Computed properties of RbCsMgBrCl3 (I4mm)

This crystal was built from RbKMgCl4 (I4mm) by replacing K by Cs, then replacing 25% of the Cl by Br in an ordered pattern.

Structure relaxed by r2SCAN in our DFT code. Also run on that structure: the hybrid HSE06 (our DFT code) and TASK (VASP). Relaxed separately: PBEsol (our DFT code).

Computing times, on virtual CPUs of a shared AMD EPYC server
Method | k-points | One run
r2SCAN (our DFT code) | 5×5×5 | 34 s on 1 CPU
PBEsol (our DFT code) | 5×5×5 | 20 s on 1 CPU
TASK (VASP) | 5×5×5 | not given
r2SCAN+D3(BJ) (GPAW) | 5×5×5 | not given
DD-r2SCANH (VASP) | 3×3×3 | not given
HSE06 (our DFT code) | 3×3×3 | 35 s on 1 CPU
One run is the wall time to compute the 7-atom cell from scratch, at fixed geometry with those k-points, plus any analysis of its bands, orbitals and charges, which differs between methods. One run of DD-r2SCANH (VASP) leaves out the run for its permittivity.

The formation energy's elemental references include the Br2 molecule. TASK is a meta-GGA for band gaps, whose exchange depends strongly on the kinetic energy density, with LDA correlation.

Property | Method and value
Band gap (eV) | r2SCAN gives 5.30, HSE06 gives 5.83, PBEsol gives 4.55, TASK gives 7.53
Formation energy (eV/atom) | r2SCAN gives −2.208, PBEsol gives −1.978
Volume per atom (Å³) | r2SCAN gives 31.51, PBEsol gives 30.57
Mean static permittivity | r2SCAN gives 6.4, PBEsol gives 7.0
Bulk modulus (GPa) | PBEsol gives 19
Harmonic-mean electron mass (m_e) | r2SCAN gives 0.398, PBEsol gives 0.379, TASK gives 0.513
Mean electronic permittivity | r2SCAN gives 2.60, PBEsol gives 2.81
Shear modulus (GPa) | PBEsol gives 9

In r2SCAN the gap is indirect; the valence edge is mainly Br p and Cl p.

At 0 K, r2SCAN finds no imaginary vibration at the zone centre. Its r2SCAN energy of mixing from RbCsMgCl4 and RbCsMgBr4 in the I4mm structure is −10 meV/atom.

data_RbCsMgBrCl3
_symmetry_space_group_name_H-M 'I4mm'
_symmetry_Int_Tables_number 107
_cell_length_a 5.062
_cell_length_b 5.062
_cell_length_c 17.217
_cell_angle_alpha 90
_cell_angle_beta 90
_cell_angle_gamma 90
loop_
_atom_site_label
_atom_site_fract_x
_atom_site_fract_y
_atom_site_fract_z
Mg1 0 0 0.3523
Br1 0 0 0.5101
Cl1 0 0 0.2081
Cl2 0 0.5 0.358
Cs1 0 0 0.7149
Rb1 0 0 0.9948

Mg has 1 Br at 2.72 and 5 Cl at 2.48 to 2.53 Å.